Relaxed structures: NiTiO3

A uniaxial stress strained NiTiO3 along [1-100]. Positive strain is tensile. The atoms and the rest of the lattice relaxed, so that the only stress is the imposed one.

NiTiO3 (R-3), +1.5% uniaxial strain along [1-100], spin-polarized, not the ground state, relaxed in HSE06:
{"group": "P-1", "cell": {"a": 4.992, "b": 5.072, "c": 5.418, "alpha": 62.36, "beta": 62.65, "gamma": 60.52}, "sites": [["Ni", "2i", 0.1498, 0.1505, 0.5514], ["O", "2i", 0.0608, 0.4501, 0.7604], ["O", "2i", 0.2714, 0.939, 0.2381], ["O", "2i", 0.4479, 0.7276, 0.7608], ["Ti", "2i", 0.3583, 0.3535, 0.9317]]}

NiTiO3 (R-3), +1.5% uniaxial strain along [1-100], spin-polarized, not the ground state, relaxed in PBEsol:
{"group": "P-1", "cell": {"a": 4.97, "b": 5.051, "c": 5.341, "alpha": 90.62, "beta": 117.64, "gamma": 119.47}, "sites": [["Ni", "2i", 0.3042, 0.1523, 0.4544], ["O", "2i", 0.18, 0.7359, 0.2444], ["O", "2i", 0.2026, 0.9398, 0.7568], ["O", "2i", 0.4924, 0.5527, 0.755], ["Ti", "2i", 0.2883, 0.6467, 0.9318]]}

NiTiO3 (R-3), +1.5% uniaxial strain along [1-100], spin-polarized, not the ground state, relaxed in r2SCAN:
{"group": "P-1", "cell": {"a": 4.993, "b": 5.073, "c": 5.4, "alpha": 90.66, "beta": 117.45, "gamma": 119.48}, "sites": [["Ni", "2i", 0.3018, 0.1512, 0.451], ["O", "2i", 0.178, 0.7318, 0.242], ["O", "2i", 0.2064, 0.9392, 0.7591], ["O", "2i", 0.4906, 0.5512, 0.7575], ["Ti", "2i", 0.2869, 0.6459, 0.9297]]}

NiTiO3 (R-3), +1.5% uniaxial strain along [1-100], spin-polarized, not the ground state, relaxed in r2SCAN+rVV10:
{"group": "P-1", "cell": {"a": 4.983, "b": 5.063, "c": 5.379, "alpha": 90.65, "beta": 117.5, "gamma": 119.48}, "sites": [["Ni", "2i", 0.3015, 0.151, 0.4505], ["O", "2i", 0.1784, 0.7326, 0.2424], ["O", "2i", 0.2059, 0.9395, 0.7587], ["O", "2i", 0.491, 0.5514, 0.7571], ["Ti", "2i", 0.287, 0.646, 0.9299]]}

NiTiO3 (R-3), +3% uniaxial strain along [1-100], spin-polarized, not the ground state, relaxed in HSE06:
{"group": "P-1", "cell": {"a": 4.96, "b": 5.121, "c": 5.404, "alpha": 62.23, "beta": 62.85, "gamma": 61.04}, "sites": [["Ni", "2i", 0.1497, 0.1512, 0.5522], ["O", "2i", 0.0602, 0.4518, 0.7596], ["O", "2i", 0.2717, 0.9396, 0.2372], ["O", "2i", 0.4476, 0.7265, 0.7604], ["Ti", "2i", 0.3607, 0.351, 0.9312]]}

NiTiO3 (R-3), +3% uniaxial strain along [1-100], spin-polarized, not the ground state, relaxed in PBEsol:
{"group": "P-1", "cell": {"a": 4.938, "b": 5.099, "c": 5.323, "alpha": 91.25, "beta": 117.47, "gamma": 118.95}, "sites": [["Ni", "2i", 0.3049, 0.153, 0.4536], ["O", "2i", 0.1778, 0.7346, 0.2446], ["O", "2i", 0.2039, 0.941, 0.7577], ["O", "2i", 0.4914, 0.5507, 0.7541], ["Ti", "2i", 0.2883, 0.6493, 0.9313]]}

NiTiO3 (R-3), +3% uniaxial strain along [1-100], spin-polarized, not the ground state, relaxed in r2SCAN:
{"group": "P-1", "cell": {"a": 4.962, "b": 5.123, "c": 5.384, "alpha": 62.17, "beta": 62.74, "gamma": 61.03}, "sites": [["Ni", "2i", 0.1506, 0.1518, 0.5498], ["O", "2i", 0.06, 0.4504, 0.7566], ["O", "2i", 0.2674, 0.9401, 0.24], ["O", "2i", 0.4457, 0.7306, 0.7577], ["Ti", "2i", 0.3616, 0.3516, 0.9293]]}

NiTiO3 (R-3), +3% uniaxial strain along [1-100], spin-polarized, not the ground state, relaxed in r2SCAN+rVV10:
{"group": "P-1", "cell": {"a": 4.951, "b": 5.112, "c": 5.362, "alpha": 91.32, "beta": 117.31, "gamma": 118.96}, "sites": [["Ni", "2i", 0.3021, 0.1516, 0.4496], ["O", "2i", 0.1765, 0.7313, 0.2427], ["O", "2i", 0.2071, 0.9405, 0.7596], ["O", "2i", 0.49, 0.5496, 0.7562], ["Ti", "2i", 0.287, 0.6485, 0.9294]]}

NiTiO3 (R-3), +4.5% uniaxial strain along [1-100], spin-polarized, not the ground state, relaxed in HSE06:
{"group": "P-1", "cell": {"a": 4.929, "b": 5.17, "c": 5.393, "alpha": 62.07, "beta": 63.06, "gamma": 61.55}, "sites": [["Ni", "2i", 0.1497, 0.1521, 0.5528], ["O", "2i", 0.0599, 0.4532, 0.7587], ["O", "2i", 0.2718, 0.9401, 0.2362], ["O", "2i", 0.4476, 0.7255, 0.7601], ["Ti", "2i", 0.3633, 0.3486, 0.9307]]}

NiTiO3 (R-3), +4.5% uniaxial strain along [1-100], spin-polarized, not the ground state, relaxed in PBEsol:
{"group": "P-1", "cell": {"a": 4.905, "b": 5.148, "c": 5.307, "alpha": 91.9, "beta": 117.29, "gamma": 118.43}, "sites": [["Ni", "2i", 0.3055, 0.1536, 0.453], ["O", "2i", 0.1759, 0.7334, 0.2448], ["O", "2i", 0.2052, 0.9423, 0.7588], ["O", "2i", 0.4902, 0.549, 0.7531], ["Ti", "2i", 0.288, 0.6518, 0.9306]]}

NiTiO3 (R-3), +4.5% uniaxial strain along [1-100], spin-polarized, not the ground state, relaxed in r2SCAN:
{"group": "P-1", "cell": {"a": 4.93, "b": 5.172, "c": 5.371, "alpha": 62.03, "beta": 62.94, "gamma": 61.54}, "sites": [["Ni", "2i", 0.1506, 0.1525, 0.5505], ["O", "2i", 0.0597, 0.4519, 0.7557], ["O", "2i", 0.2675, 0.941, 0.2391], ["O", "2i", 0.4453, 0.7295, 0.7575], ["Ti", "2i", 0.3643, 0.3491, 0.9287]]}

NiTiO3 (R-3), +4.5% uniaxial strain along [1-100], spin-polarized, not the ground state, relaxed in r2SCAN+rVV10:
{"group": "P-1", "cell": {"a": 4.919, "b": 5.162, "c": 5.348, "alpha": 62.02, "beta": 62.89, "gamma": 61.54}, "sites": [["Ni", "2i", 0.1506, 0.1522, 0.5512], ["O", "2i", 0.0591, 0.4519, 0.7553], ["O", "2i", 0.2668, 0.9414, 0.2395], ["O", "2i", 0.4447, 0.7302, 0.7571], ["Ti", "2i", 0.3641, 0.349, 0.9289]]}

NiTiO3 (R-3), +4.5% uniaxial strain along [1-100], other dimensions held, spin-polarized, not the ground state, relaxed in HSE06:
{"group": "P-1", "cell": {"a": 5.023, "b": 5.193, "c": 5.451, "alpha": 62.22, "beta": 62.57, "gamma": 61.08}, "sites": [["Ni", "2i", 0.1495, 0.1514, 0.5519], ["O", "2i", 0.0622, 0.4529, 0.7601], ["O", "2i", 0.2734, 0.939, 0.2365], ["O", "2i", 0.4503, 0.7231, 0.7613], ["Ti", "2i", 0.3613, 0.3516, 0.93]]}

NiTiO3 (R-3), +4.5% uniaxial strain along [1-100], other dimensions held, spin-polarized, not the ground state, relaxed in PBEsol:
{"group": "P-1", "cell": {"a": 5.003, "b": 5.172, "c": 5.38, "alpha": 61.94, "beta": 62.29, "gamma": 61.08}, "sites": [["Ni", "2i", 0.1517, 0.1532, 0.5457], ["O", "2i", 0.061, 0.4508, 0.7547], ["O", "2i", 0.2653, 0.9404, 0.2413], ["O", "2i", 0.4459, 0.7314, 0.7565], ["Ti", "2i", 0.3615, 0.3511, 0.9302]]}

NiTiO3 (R-3), +4.5% uniaxial strain along [1-100], other dimensions held, spin-polarized, not the ground state, relaxed in r2SCAN:
{"group": "P-1", "cell": {"a": 5.024, "b": 5.195, "c": 5.435, "alpha": 62.12, "beta": 62.47, "gamma": 61.08}, "sites": [["Ni", "2i", 0.1504, 0.152, 0.5496], ["O", "2i", 0.0619, 0.4517, 0.7571], ["O", "2i", 0.2694, 0.9395, 0.2392], ["O", "2i", 0.4482, 0.7273, 0.7586], ["Ti", "2i", 0.3621, 0.3521, 0.9282]]}

NiTiO3 (R-3), +4.5% uniaxial strain along [1-100], other dimensions held, spin-polarized, not the ground state, relaxed in r2SCAN+rVV10:
{"group": "P-1", "cell": {"a": 5.014, "b": 5.184, "c": 5.415, "alpha": 62.07, "beta": 62.42, "gamma": 61.08}, "sites": [["Ni", "2i", 0.1503, 0.1517, 0.5503], ["O", "2i", 0.0615, 0.4517, 0.7567], ["O", "2i", 0.2687, 0.9398, 0.2396], ["O", "2i", 0.4476, 0.7282, 0.7583], ["Ti", "2i", 0.362, 0.3519, 0.9284]]}
